Crystal record: Ba6CaMg (I4/mmm)

The starting structure is a calculated one from the Alexandria database (agm005825266).

The geometry is from PBEsol (420 eV cutoff) under symmetry constraints. Single-point runs followed with the hybrid HSE06. Values from the machine-learned potential MACE-MPA-0 and r2SCAN follow a separate relaxation.

Computing times, on virtual CPUs of a shared Intel Xeon server
Method | k-points | One run
PBEsol | 6×6×6 | 94 s on 1 CPU
r2SCAN | 6×6×6 | 2 min on 1 CPU
HSE06 | 6×6×6 | 2.2 min on 12 CPUs
HSE12s | 6×6×6 | 4.2 min on 12 CPUs
MACE-MPA-0 | n/a | under 1 s on 1 CPU
One run is the wall time to compute the 8-atom cell from scratch, at fixed geometry with those k-points, plus any analysis of its bands, orbitals and charges, which differs between methods.

HSE06 tends to make a metal's bands too wide and its moments too large, so a GGA is often nearer to measurement. The density of states is a broadened average over interpolated bands, and can be 20% or more from the value at the Fermi level itself.

The crystal is tetragonal (I4/mmm). Its primitive cell in extended XYZ format, in Å:
8
Lattice="0 -6.3503 0 -6.3503 0 0 3.1752 -3.1752 -10.1097" pbc="T T T"
Mg -3.175 -3.175 0
Ca 0 0 0
Ba -3.175 -3.175 -5.106
Ba 0 -6.35 -5.003
Ba -3.175 -6.35 -7.981
Ba 0 -3.175 -2.129
Ba 0 -3.175 -7.981
Ba -3.175 -6.35 -2.129

Property | PBEsol | HSE06 | MACE-MPA-0 | r2SCAN
Formation energy (eV/atom) | 0.020 | n/a | 0.028 | 0.036
Volume per atom (Å³) | 50.96 | n/a | 54.29 | 57.43
Bulk modulus (GPa) | 10 | n/a | 11 | 9
Density of states at E_F (states/eV per atom) | 1.54 | 1.14 | n/a | 1.49
Shear modulus (GPa) | 6 | n/a | 6 | 5
Debye temperature from elasticity (K) | 111 | n/a | 112 | 106
Highest phonon at Γ (cm⁻¹) | 141 | n/a | 128 | 134

It has no band gap in PBEsol, and the states at the Fermi level are mainly Ba d and Ba s. It has none in HSE06 or HSE12s either.

At 0 K, PBEsol finds no imaginary vibration at the zone centre.